Relaxed structures: Ga2Al4P3As3

In Ga2Al4P3As3, one As atom in 6 (site 3 of 3) was replaced by S, Sn or Te. All runs used one cell of 24 atoms, in which the atoms and the lattice relaxed.

S substituting for As (site 3 of 3) in Ga2Al4P3As3 (Pm), 1 in 6, relaxed in r2SCAN (VASP):
24
Lattice="6.8102 -3.9384 0.0015 -6.8102 -3.9384 -0.0015 -0.0021 3.9384 -9.577" pbc="T T T"
Al 3.373 -1.969 -9.558
As -0.018 -3.936 -7.202
As -3.376 -1.969 -7.183
S 3.41 -1.969 -7.159
As -0.018 -0.002 -7.202
Al -1.115 -1.969 -6.309
Al 5.658 -1.969 -6.342
Ga -4.58 -0.07 -6.299
Ga 2.23 0.07 -6.298
P 2.264 -3.929 -3.959
P -1.119 -1.969 -3.967
P 5.667 -1.969 -3.986
P 2.264 -0.01 -3.959
Ga -2.272 -3.93 -3.251
Ga -2.272 -0.008 -3.251
Al -5.676 -1.969 -3.223
Al 1.133 -1.969 -3.201
P 1.161 -5.908 -0.814
As -2.265 -3.932 -0.794
As 4.545 -3.945 -0.793
P 1.135 -1.969 -0.833
Al -6.751 -3.939 -0.069
Al 0.059 -3.938 -0.068
Al 3.354 -1.969 -0.049

S substituting for As (site 3 of 3) in Ga2Al4P3As3 (Pm), 1 in 6, relaxed in PBEsol (VASP):
24
Lattice="6.8065 -3.9334 0.0021 -6.8065 -3.9334 -0.0021 -0.003 3.9334 -9.5786" pbc="T T T"
Al 3.366 -1.967 -9.547
As -0.015 -3.931 -7.206
As -3.375 -1.967 -7.186
As -0.015 -0.002 -7.206
S 3.393 -1.967 -7.147
Al -1.114 -1.967 -6.306
Al 5.649 -1.967 -6.339
Ga -4.576 -0.066 -6.297
Ga 2.231 0.066 -6.295
P 2.269 -3.922 -3.961
P -1.124 -1.967 -3.963
P 5.659 -1.967 -3.98
P 2.269 -0.011 -3.961
Ga -2.271 -3.925 -3.25
Al -5.672 -1.967 -3.233
Al 1.132 -1.967 -3.206
Ga -2.271 -0.009 -3.25
P 1.163 -5.9 -0.824
As -2.264 -3.925 -0.797
As 4.543 -3.942 -0.795
P 1.133 -1.967 -0.839
Al -6.744 -3.932 -0.074
Al 0.063 -3.935 -0.072
Al 3.348 -1.967 -0.051

Sn substituting for As (site 3 of 3) in Ga2Al4P3As3 (Pm), 1 in 6, spin-polarized, relaxed in r2SCAN (VASP):
24
Lattice="6.8236 -3.9563 0.0088 -6.8236 -3.9563 -0.0088 -0.0123 3.9563 -9.8118" pbc="T T T"
As 0.002 -3.942 -7.373
Sn 3.412 -1.978 -7.425
As 0.002 -0.014 -7.373
As -3.438 -1.978 -7.342
Al -1.147 -1.978 -6.475
Ga 2.241 -4.007 -6.363
Ga 2.241 0.051 -6.363
Al -1.009 1.978 -6.419
P -1.133 -1.978 -4.095
P 5.718 -1.978 -4.075
P 2.243 -3.977 -4.004
P 2.243 0.021 -4.004
Ga -2.271 -3.971 -3.347
Al 1.13 -1.978 -3.259
Ga -2.271 0.014 -3.347
Al 1.115 -5.934 -3.215
P 1.085 -5.934 -0.859
As -2.268 -3.979 -0.898
As 4.556 -3.933 -0.889
P 1.126 -1.978 -0.851
Al -3.473 -1.978 -0.202
Al 0.039 -3.949 -0.044
Al 3.355 -1.978 -0.021
Al 0.039 -0.008 -0.044

Sn substituting for As (site 3 of 3) in Ga2Al4P3As3 (Pm), 1 in 6, spin-polarized, relaxed in PBEsol (VASP):
24
Lattice="6.8165 -3.9505 0.0077 -6.8165 -3.9505 -0.0077 -0.0107 3.9505 -9.8097" pbc="T T T"
As 0.01 -3.934 -7.37
Sn 3.406 -1.975 -7.431
As 0.01 -0.016 -7.37
As -3.441 -1.975 -7.334
Al -1.147 -1.975 -6.467
Ga 2.24 -3.995 -6.355
Ga 2.24 0.045 -6.355
Al -1.013 1.975 -6.421
P -1.133 -1.975 -4.087
P 5.71 -1.975 -4.076
P 2.248 -3.971 -4.002
P 2.248 0.021 -4.002
Ga -2.265 -3.967 -3.351
Ga -2.265 0.016 -3.351
Al 1.131 -1.975 -3.258
Al 1.114 -5.926 -3.217
P 1.078 -5.926 -0.862
As -2.265 -3.975 -0.904
As 4.552 -3.926 -0.896
P 1.125 -1.975 -0.853
Al -3.474 -1.975 -0.208
Al 0.04 -3.942 -0.042
Al 3.35 -1.975 -0.015
Al 0.04 -0.009 -0.042

Te substituting for As (site 3 of 3) in Ga2Al4P3As3 (Pm), 1 in 6, relaxed in r2SCAN (VASP):
24
Lattice="6.8714 -3.9877 0.0155 -6.8714 -3.9877 -0.0155 -0.0221 3.9877 -9.6623" pbc="T T T"
As -0.031 -3.97 -7.268
As -0.031 -0.018 -7.268
As -3.425 -1.994 -7.244
Te 3.402 -1.994 -7.213
Al -1.145 -1.994 -6.355
Ga -4.703 -0.173 -6.281
Ga 2.169 0.173 -6.266
Al -0.987 1.994 -6.327
P -1.131 -1.994 -4.003
P 5.746 -1.994 -3.982
P 2.262 -3.996 -3.932
P 2.262 0.008 -3.932
Ga -2.281 -3.988 -3.326
Ga -2.281 0 -3.326
Al 1.128 -5.982 -3.202
Al 1.132 -1.994 -3.225
As -2.276 -4.012 -0.856
P 1.118 -5.982 -0.825
As 4.595 -3.963 -0.84
P 1.142 -1.994 -0.835
Al -3.476 -1.994 -0.252
Al 0.053 -3.976 -0.072
Al 0.053 -0.012 -0.072
Al 3.379 -1.994 -0.042

Te substituting for As (site 3 of 3) in Ga2Al4P3As3 (Pm), 1 in 6, relaxed in PBEsol (VASP):
24
Lattice="6.8688 -3.9867 0.0133 -6.8688 -3.9867 -0.0133 -0.0189 3.9867 -9.6478" pbc="T T T"
As -0.026 -3.965 -7.26
As -0.026 -0.022 -7.26
As -3.424 -1.993 -7.229
Te 3.399 -1.993 -7.199
Al -1.142 -1.993 -6.338
Ga -4.699 -0.173 -6.266
Ga 2.17 0.173 -6.253
Al -0.982 1.993 -6.316
P -1.137 -1.993 -3.985
P 5.738 -1.993 -3.97
P 2.268 -3.994 -3.923
P 2.268 0.007 -3.923
Ga -2.28 -3.987 -3.323
Ga -2.28 0.001 -3.323
Al 1.129 -5.98 -3.203
Al 1.133 -1.993 -3.227
As -2.275 -4.014 -0.857
P 1.116 -5.98 -0.827
As 4.594 -3.959 -0.844
P 1.141 -1.993 -0.84
Al -3.475 -1.993 -0.251
Al 0.058 -3.974 -0.079
Al 0.058 -0.013 -0.079
Al 3.372 -1.993 -0.043
